Relaxed structures: GaAl3O6

One point defect at a time was put into GaAl3O6: Ga-on-Al antisite (site 1 of 3); Al vacancy (site 3 of 3); Ga vacancy. The perfect cell has 40 atoms. Its lattice was held, and the atoms relaxed.

GaAl3O6 (R3), relaxed in PBE (VASP):
{"group": "R3", "cell": {"a": 4.872, "c": 13.245}, "sites": [["Al", "3a", 0, 0, 0.3489], ["Al", "3a", 0, 0, 0.648], ["Al", "3a", 0, 0, 0.8536], ["Ga", "3a", 0, 0, 0.1412], ["O", "9b", 0.0239, 0.3529, 0.9196], ["O", "9b", 0.0421, 0.6828, 0.4165]]}

A neutral Ga-on-Al antisite (site 1 of 3) in GaAl3O6 (R3), 40-atom cell, relaxed in PBE (VASP):
{"group": "R3", "cell": {"a": 9.744, "c": 13.245}, "sites": [["Al", "3a", 0, 0, 0.147], ["Al", "3a", 0, 0, 0.6508], ["Al", "9b", 0.002, 0.5008, 0.6509], ["Al", "9b", 0.1665, 0.8331, 0.6856], ["Al", "9b", 0.1673, 0.3358, 0.4806], ["Ga", "3a", 0, 0, 0.3575], ["Ga", "3a", 0, 0, 0.8583], ["Ga", "9b", 0.0003, 0.5008, 0.8591], ["O", "9b", 0.0116, 0.8363, 0.0799], ["O", "9b", 0.012, 0.3364, 0.0794], ["O", "9b", 0.0212, 0.1794, 0.5828], ["O", "9b", 0.0216, 0.6796, 0.584], ["O", "9b", 0.1559, 0.1544, 0.747], ["O", "9b", 0.1576, 0.0102, 0.2477], ["O", "9b", 0.1576, 0.6772, 0.0819], ["O", "9b", 0.1594, 0.4791, 0.5831]]}

A neutral Al vacancy (site 3 of 3) in GaAl3O6 (R3), 40-atom cell, spin-polarized, relaxed in PBE (VASP):
{"group": "R3", "cell": {"a": 9.744, "c": 13.245}, "sites": [["Al", "3a", 0, 0, 0.1457], ["Al", "3a", 0, 0, 0.352], ["Al", "9b", 0.0017, 0.499, 0.6515], ["Al", "9b", 0.0043, 0.5008, 0.145], ["Al", "9b", 0.0052, 0.5054, 0.3524], ["Ga", "3a", 0, 0, 0.833], ["Ga", "9b", 0.0036, 0.5036, 0.8592], ["O", "9b", 0.01, 0.3338, 0.0782], ["O", "9b", 0.0133, 0.8365, 0.0805], ["O", "9b", 0.0172, 0.6784, 0.5876], ["O", "9b", 0.0246, 0.2021, 0.5812], ["O", "9b", 0.1536, 0.0099, 0.2504], ["O", "9b", 0.1604, 0.4807, 0.5824], ["O", "9b", 0.1651, 0.6677, 0.4217], ["O", "9b", 0.1684, 0.6791, 0.0828]]}

A neutral Ga vacancy in GaAl3O6 (R3), 40-atom cell, spin-polarized, relaxed in PBE (VASP):
{"group": "R3", "cell": {"a": 9.744, "c": 13.245}, "sites": [["Al", "3a", 0, 0, 0.1458], ["Al", "3a", 0, 0, 0.3533], ["Al", "3a", 0, 0, 0.669], ["Al", "9b", 0.167, 0.8311, 0.9841], ["Al", "9b", 0.1677, 0.3358, 0.6866], ["Al", "9b", 0.1679, 0.8249, 0.4795], ["Ga", "9b", 0.1667, 0.3361, 0.1917], ["O", "9b", 0.012, 0.3372, 0.0825], ["O", "9b", 0.0139, 0.8388, 0.0774], ["O", "9b", 0.0199, 0.6765, 0.5807], ["O", "9b", 0.0206, 0.1781, 0.5846], ["O", "9b", 0.142, 0.4591, 0.5848], ["O", "9b", 0.1519, 0.0064, 0.2497], ["O", "9b", 0.1632, 0.1632, 0.7423], ["O", "9b", 0.1641, 0.6764, 0.0806]]}
